Relaxed structures: Sr5N2Se2

Biaxial strain was applied to Sr5N2Se2 in the (001) plane. Positive strain is tensile. Indices refer to the conventional cell of the ordered crystal (C2/m). The atoms and the rest of the lattice relaxed, so that the only stress is the imposed one.

Sr5N2Se2 (C2/m), relaxed in PBEsol (VASP):
{"group": "C2/m", "cell": {"a": 14.016, "b": 5.025, "c": 8.003, "beta": 124.69}, "sites": [["N", "4i", 0.113, 0, 0.8088], ["Se", "4i", 0.1215, 0.5, 0.2807], ["Sr", "2a", 0, 0, 0], ["Sr", "4i", 0.1187, 0, 0.5056], ["Sr", "4i", 0.15, 0.5, 0.9105]]}

Sr5N2Se2 (C2/m), -3% biaxial strain in the (001) plane, relaxed in HSE06 (VASP):
{"group": "C2/m", "cell": {"a": 13.799, "b": 4.882, "c": 8.127, "beta": 123.1}, "sites": [["N", "4i", 0.1109, 0, 0.8015], ["Se", "4i", 0.1233, 0.5, 0.274], ["Sr", "2a", 0, 0, 0], ["Sr", "4i", 0.1178, 0, 0.5023], ["Sr", "4i", 0.1508, 0.5, 0.9094]]}

Sr5N2Se2 (C2/m), -3% biaxial strain in the (001) plane, relaxed in PBEsol (VASP):
{"group": "C2/m", "cell": {"a": 13.595, "b": 4.874, "c": 8.02, "beta": 122.77}, "sites": [["N", "4i", 0.1106, 0, 0.8019], ["Se", "4i", 0.1223, 0.5, 0.2733], ["Sr", "2a", 0, 0, 0], ["Sr", "4i", 0.1183, 0, 0.5012], ["Sr", "4i", 0.1514, 0.5, 0.9069]]}

Sr5N2Se2 (C2/m), -3% biaxial strain in the (001) plane, relaxed in r2SCAN (VASP):
{"group": "C2/m", "cell": {"a": 13.779, "b": 4.906, "c": 8.116, "beta": 122.89}, "sites": [["N", "4i", 0.1114, 0, 0.8027], ["Se", "4i", 0.1229, 0.5, 0.2744], ["Sr", "2a", 0, 0, 0], ["Sr", "4i", 0.118, 0, 0.5019], ["Sr", "4i", 0.1514, 0.5, 0.9099]]}

Sr5N2Se2 (C2/m), -1.5% biaxial strain in the (001) plane, relaxed in HSE06 (VASP):
{"group": "C2/m", "cell": {"a": 14.012, "b": 4.958, "c": 8.124, "beta": 124.06}, "sites": [["N", "4i", 0.1122, 0, 0.805], ["Se", "4i", 0.1228, 0.5, 0.2775], ["Sr", "2a", 0, 0, 0], ["Sr", "4i", 0.1179, 0, 0.5045], ["Sr", "4i", 0.1504, 0.5, 0.9117]]}

Sr5N2Se2 (C2/m), -1.5% biaxial strain in the (001) plane, relaxed in PBEsol (VASP):
{"group": "C2/m", "cell": {"a": 13.805, "b": 4.949, "c": 8.008, "beta": 123.75}, "sites": [["N", "4i", 0.112, 0, 0.8058], ["Se", "4i", 0.1218, 0.5, 0.2772], ["Sr", "2a", 0, 0, 0], ["Sr", "4i", 0.1186, 0, 0.5036], ["Sr", "4i", 0.1507, 0.5, 0.9092]]}

Sr5N2Se2 (C2/m), -1.5% biaxial strain in the (001) plane, relaxed in r2SCAN (VASP):
{"group": "C2/m", "cell": {"a": 13.992, "b": 4.982, "c": 8.107, "beta": 123.82}, "sites": [["N", "4i", 0.1127, 0, 0.8063], ["Se", "4i", 0.1224, 0.5, 0.278], ["Sr", "2a", 0, 0, 0], ["Sr", "4i", 0.1182, 0, 0.5042], ["Sr", "4i", 0.1508, 0.5, 0.912]]}

Sr5N2Se2 (C2/m), +1.5% biaxial strain in the (001) plane, relaxed in HSE06 (VASP):
{"group": "C2/m", "cell": {"a": 14.059, "b": 5.109, "c": 8.133, "beta": 123.7}, "sites": [["N", "4i", 0.1137, 0, 0.4177], ["Se", "4i", 0.1223, 0.5, 0.9609], ["Sr", "2a", 0, 0, 0], ["Sr", "4i", 0.1177, 0, 0.7279], ["Sr", "4i", 0.1494, 0.5, 0.385]]}

Sr5N2Se2 (C2/m), +1.5% biaxial strain in the (001) plane, relaxed in PBEsol (VASP):
{"group": "C2/m", "cell": {"a": 13.902, "b": 5.1, "c": 8.006, "beta": 123.74}, "sites": [["N", "4i", 0.1137, 0, 0.4161], ["Se", "4i", 0.1213, 0.5, 0.9586], ["Sr", "2a", 0, 0, 0], ["Sr", "4i", 0.1186, 0, 0.73], ["Sr", "4i", 0.1493, 0.5, 0.3875]]}

Sr5N2Se2 (C2/m), +1.5% biaxial strain in the (001) plane, relaxed in r2SCAN (VASP):
{"group": "C2/m", "cell": {"a": 14.084, "b": 5.133, "c": 8.106, "beta": 123.69}, "sites": [["N", "4i", 0.1142, 0, 0.4171], ["Se", "4i", 0.1219, 0.5, 0.9595], ["Sr", "2a", 0, 0, 0], ["Sr", "4i", 0.1182, 0, 0.7291], ["Sr", "4i", 0.1497, 0.5, 0.3855]]}

Sr5N2Se2 (C2/m), +3% biaxial strain in the (001) plane, relaxed in HSE06 (VASP):
{"group": "C2/m", "cell": {"a": 13.935, "b": 5.184, "c": 8.151, "beta": 122.67}, "sites": [["N", "4i", 0.1142, 0, 0.4171], ["Se", "4i", 0.1222, 0.5, 0.9579], ["Sr", "2a", 0, 0, 0], ["Sr", "4i", 0.1173, 0, 0.7261], ["Sr", "4i", 0.1489, 0.5, 0.3836]]}

Sr5N2Se2 (C2/m), +3% biaxial strain in the (001) plane, relaxed in PBEsol (VASP):
{"group": "C2/m", "cell": {"a": 13.765, "b": 5.176, "c": 8.018, "beta": 122.65}, "sites": [["N", "4i", 0.1141, 0, 0.4152], ["Se", "4i", 0.1213, 0.5, 0.9554], ["Sr", "2a", 0, 0, 0], ["Sr", "4i", 0.1183, 0, 0.7282], ["Sr", "4i", 0.1486, 0.5, 0.386]]}

Sr5N2Se2 (C2/m), +3% biaxial strain in the (001) plane, relaxed in r2SCAN (VASP):
{"group": "C2/m", "cell": {"a": 13.958, "b": 5.209, "c": 8.116, "beta": 122.61}, "sites": [["N", "4i", 0.1147, 0, 0.4164], ["Se", "4i", 0.1218, 0.5, 0.9563], ["Sr", "2a", 0, 0, 0], ["Sr", "4i", 0.1179, 0, 0.7274], ["Sr", "4i", 0.1491, 0.5, 0.3842]]}

Sr5N2Se2 (C2/m), +3% biaxial strain in the (001) plane, other dimensions held, relaxed in HSE06 (VASP):
{"group": "C2/m", "cell": {"a": 14.244, "b": 5.184, "c": 8.206, "beta": 123.42}, "sites": [["N", "4i", 0.1145, 0, 0.4187], ["Se", "4i", 0.1219, 0.5, 0.9608], ["Sr", "2a", 0, 0, 0], ["Sr", "4i", 0.1182, 0, 0.727], ["Sr", "4i", 0.1494, 0.5, 0.384]]}

Sr5N2Se2 (C2/m), +3% biaxial strain in the (001) plane, other dimensions held, relaxed in PBEsol (VASP):
{"group": "C2/m", "cell": {"a": 14.097, "b": 5.176, "c": 8.082, "beta": 123.51}, "sites": [["N", "4i", 0.1143, 0, 0.417], ["Se", "4i", 0.121, 0.5, 0.9586], ["Sr", "2a", 0, 0, 0], ["Sr", "4i", 0.1191, 0, 0.7292], ["Sr", "4i", 0.1491, 0.5, 0.3861]]}

Sr5N2Se2 (C2/m), +3% biaxial strain in the (001) plane, other dimensions held, relaxed in r2SCAN (VASP):
{"group": "C2/m", "cell": {"a": 14.269, "b": 5.209, "c": 8.183, "beta": 123.44}, "sites": [["N", "4i", 0.115, 0, 0.4181], ["Se", "4i", 0.1215, 0.5, 0.9593], ["Sr", "2a", 0, 0, 0], ["Sr", "4i", 0.1188, 0, 0.7283], ["Sr", "4i", 0.1496, 0.5, 0.3844]]}
